Monoclinic Zr3Ti2NbNi9 from first principles

This crystal was derived from Ti2Ni3 (C2/m) by replacing 66.7% of the Ti by Nb in an ordered pattern, then replacing 75% of the Nb by Zr in an ordered pattern.

r2SCAN: meta-GGA DFT (our DFT code), gave the structure
HSE06: hybrid DFT (our DFT code), at the r2SCAN geometry
PBEsol: plane-wave DFT (our DFT code), relaxed for itself
MACE-MPA-0: machine-learned potential, relaxed for itself

Computing times, on virtual CPUs of a shared AMD EPYC server
Method | k-points | One run
r2SCAN (our DFT code) | 6×6×6 | 2.2 min on 2 CPUs
r2SCAN (VASP) | 6×6×6 | not given
PBEsol (our DFT code) | 6×6×6 | 2.7 min on 1 CPU
r2SCAN (our DFT code, second run) | 6×6×6 | 1.8 min on 2 CPUs
HSE06 (our DFT code) | 6×6×6 | 2.4 min on 12 CPUs
MACE-MPA-0 | n/a | under 1 s on 1 CPU
One run is the wall time to compute the 15-atom cell from scratch, at fixed geometry with those k-points, plus any analysis of its bands, orbitals and charges, which differs between methods.

The properties listed below are for a state with no moment on Ni. HSE06 tends to make a metal's bands too wide and its moments too large, so a GGA is often nearer to measurement. The density of states is a broadened average over interpolated bands, and can be 20% or more from the value at the Fermi level itself.

data_Zr3Ti2NbNi9
_symmetry_space_group_name_H-M 'Cm'
_symmetry_Int_Tables_number 8
_cell_length_a 8.448
_cell_length_b 11.188
_cell_length_c 6.041
_cell_angle_alpha 90
_cell_angle_beta 133.1
_cell_angle_gamma 90
loop_
_atom_site_label
_atom_site_fract_x
_atom_site_fract_y
_atom_site_fract_z
Zr1 0.0901 0.3328 0.2092
Zr2 0.0869 0 0.1976
Ti1 0.2309 0.3329 0.7912
Nb1 0.2383 0 0.786
Ni1 0.1629 0.1682 0.9826
Ni2 0.6604 0 0.9782
Ni3 0.3702 0.1669 0.6049
Ni4 0.8694 0 0.6083
Ni5 0.4782 0.3334 0.4169
Ni6 0.4802 0 0.4202

Property | r2SCAN | HSE06 | PBEsol | MACE-MPA-0
Formation energy (eV/atom) | −0.246 | n/a | −0.290 | −0.268
Volume per atom (Å³) | 13.90 | n/a | 13.62 | 14.18
Density of states within 0.4 eV of E_F (states/eV per atom) | 0.80 | 0.60 | 0.86 | n/a

It has no band gap in r2SCAN. It has none in HSE06 either.

Its r2SCAN energy of mixing from Ti2Nb4Ni9 and Zr4Ti2Ni9 in the Cm structure is +7 meV/atom.